Relaxed structures: Bi2Sb2Ga2Te9

Sheets with different numbers of layers were taken from layered Bi2Sb2Ga2Te9, stacked as in the bulk. Each sheet stands free in vacuum, and its atoms and in-plane lattice relaxed.

Bi2Sb2Ga2Te9 (C2/m), relaxed in rVV10:
{"group": "C2/m", "cell": {"a": 20.558, "b": 4.309, "c": 13.999, "beta": 126.47}, "sites": [["Bi", "4i", 0.0297, 0, 0.8565], ["Ga", "4i", 0.1184, 0.5, 0.4509], ["Sb", "4i", 0.1972, 0.5, 0.2049], ["Te", "2b", 0, 0.5, 0], ["Te", "4i", 0.0487, 0.5, 0.7164], ["Te", "4i", 0.1263, 0, 0.5901], ["Te", "4i", 0.1625, 0, 0.3462], ["Te", "4i", 0.2204, 0, 0.0748]]}

A sheet of Bi2Sb2Ga2Te9 (C2/m), 1 layer, relaxed in r2SCAN+rVV10:
15
Lattice="4.1475 0 0 -2.0738 11.0694 0 0 0 20.7173" pbc="T T F"
Te 2.074 2.419 6.437
Te 0 5.989 6.841
Te 2.074 9.48 6.794
Ga 2.074 4.585 8.024
Bi 0 1.225 8.29
Sb 0 8.393 8.541
Te 0 3.873 9.957
Te 2.074 0 10.359
Te 2.074 7.197 10.76
Sb 2.074 2.677 12.176
Bi 2.074 9.844 12.427
Ga 0 6.484 12.693
Te 0 1.59 13.924
Te 2.074 5.08 13.876
Te 0 8.65 14.28

A sheet of Bi2Sb2Ga2Te9 (C2/m), 1 layer, relaxed in rVV10:
15
Lattice="4.2392 0 0 -2.1196 11.2226 0 0 0 20.7173" pbc="T T F"
Te 2.12 2.404 6.343
Te 0 6.092 6.734
Te 2.12 9.596 6.747
Ga 2.12 4.652 7.909
Bi 0 1.237 8.248
Sb 0 8.497 8.536
Te 0 3.947 9.94
Te 2.12 0 10.359
Te 2.12 7.275 10.777
Sb 2.12 2.726 12.181
Bi 2.12 9.985 12.469
Ga 0 6.571 12.808
Te 0 1.627 13.97
Te 2.12 5.13 13.983
Te 0 8.819 14.374

A sheet of Bi2Sb2Ga2Te9 (C2/m), 2 layers, relaxed in r2SCAN+rVV10:
30
Lattice="4.161 0 0 -2.0805 11.1075 0 0 0 30.839" pbc="T T F"
Te 2.081 2.447 6.31
Te 2.081 9.519 6.613
Te 0 5.987 6.738
Ga 2.081 4.591 7.928
Bi 0 1.216 8.134
Sb 0 8.435 8.361
Te 0 3.837 9.851
Te 0 11.106 10.196
Te 2.081 7.225 10.537
Sb 2.081 2.628 12.049
Bi 2.081 9.854 12.245
Ga 0 6.484 12.447
Te 2.081 5.107 13.652
Te 0 1.521 13.811
Te 0 8.633 14.068
Te 0 4.188 16.771
Te 2.081 0.192 17.028
Te 2.081 7.714 17.187
Ga 0 6.337 18.392
Bi 2.081 2.967 18.594
Sb 2.081 10.193 18.79
Te 2.081 5.596 20.302
Te 0 1.715 20.643
Te 0 8.984 20.988
Sb 0 4.386 22.478
Bi 2.081 0.498 22.705
Ga 2.081 8.23 22.911
Te 0 6.834 24.101
Te 2.081 3.302 24.226
Te 2.081 10.375 24.529

A sheet of Bi2Sb2Ga2Te9 (C2/m), 2 layers, relaxed in rVV10:
30
Lattice="4.2678 0 0 -2.1339 11.3229 0 0 0 30.839" pbc="T T F"
Te 2.134 2.488 6.299
Te 2.134 9.722 6.616
Te 0 6.128 6.728
Ga 2.134 4.705 7.923
Bi 0 1.256 8.152
Sb 0 8.616 8.393
Te 0 3.918 9.931
Te 2.134 0.021 10.248
Te 2.134 7.371 10.582
Sb 2.134 2.687 12.142
Bi 2.134 10.063 12.318
Ga 0 6.625 12.567
Te 2.134 5.218 13.784
Te 0 1.527 13.939
Te 0 8.855 14.188
Te 0 4.215 16.651
Te 2.134 0.22 16.9
Te 2.134 7.852 17.055
Ga 0 6.445 18.272
Bi 2.134 3.007 18.521
Sb 2.134 10.383 18.697
Te 2.134 5.699 20.257
Te 0 1.726 20.591
Te 0 9.152 20.908
Sb 0 4.453 22.446
Bi 2.134 0.491 22.687
Ga 2.134 8.364 22.916
Te 0 6.942 24.111
Te 2.134 3.348 24.223
Te 2.134 10.581 24.54
